Monoclinic Sr2PdPtO6 from first principles

This crystal was modelled from BaPdO3 (C2/m) by replacing 50% of the Pd by Pt in an ordered pattern, then replacing Ba by Sr.

Method
VASP relaxed the cell in HSE06, with PBE PAW potentials (O, Sr_sv, Pd, Pt), a 520 eV cutoff, Gaussian smearing of 0.02 eV, 25% exact exchange screened at 0.2 1/Å, and energies, forces and stresses corrected to twice the k-points along each axis by r2SCAN's change. A copy was also relaxed with r2SCAN (VASP) and the machine-learned potential MACE-MPA-0.

Computing times, on virtual CPUs of a shared Intel Xeon server
Method | k-points | One run
HSE06 (VASP) | 3×3×3 | 6.6 min on 16 CPUs
r2SCAN (VASP) | 5×5×5 | 6 min on 1 CPU
mBJ (VASP) | 5×5×5 | 13 min on 2 CPUs
mTASK (VASP) | 5×5×5 | 5.4 min on 1 CPU
HSE12 (VASP) | 3×3×3 | 6.7 min on 16 CPUs
MACE-MPA-0 | n/a | under 1 s on 1 CPU
One run is the wall time to compute the 10-atom cell from scratch, at fixed geometry with those k-points, plus any analysis of its bands, orbitals and charges, which differs between methods. Semilocal runs correct the energies, forces and stresses of HSE06 (VASP) and HSE12 (VASP) for a coarse k-mesh, and a single run's time leaves them out.

Spin-orbit coupling is left out of the properties listed below, though the crystal holds Pt. The HSE06 k-mesh is coarse, which can put its gap about 0.05 eV off.

Structure
data_Sr2PdPtO6
_symmetry_space_group_name_H-M 'C2/m'
_symmetry_Int_Tables_number 12
_cell_length_a 9.83
_cell_length_b 5.442
_cell_length_c 5.405
_cell_angle_alpha 90
_cell_angle_beta 106.04
_cell_angle_gamma 90
loop_
_atom_site_label
_atom_site_fract_x
_atom_site_fract_y
_atom_site_fract_z
O1 0.1578 0 0.8284
O2 0.0793 0.2344 0.2959
Pt1 0 0 0
Pd1 0 0 0.5
Sr1 0.3249 0 0.2848

Properties
Property | Method and value
Band gap (eV) | HSE06 gives 2.95, r2SCAN gives 1.45
Formation energy (eV/atom) | HSE06 gives −1.505, r2SCAN gives −1.681, MACE-MPA-0 gives −1.588
Volume per atom (Å³) | HSE06 gives 13.89, r2SCAN gives 13.85, MACE-MPA-0 gives 14.38
Harmonic-mean electron mass (m_e) | HSE06 gives 2.025, r2SCAN gives 1.949

In HSE06 the gap is indirect. mBJ in the program VASP disagrees on the harmonic-mean electron mass, giving 2.632 m_e.

Stability
At 0 K, PBEsol in the program VASP finds no imaginary vibration at the zone centre, though MACE-MPA-0 finds it unstable against strain.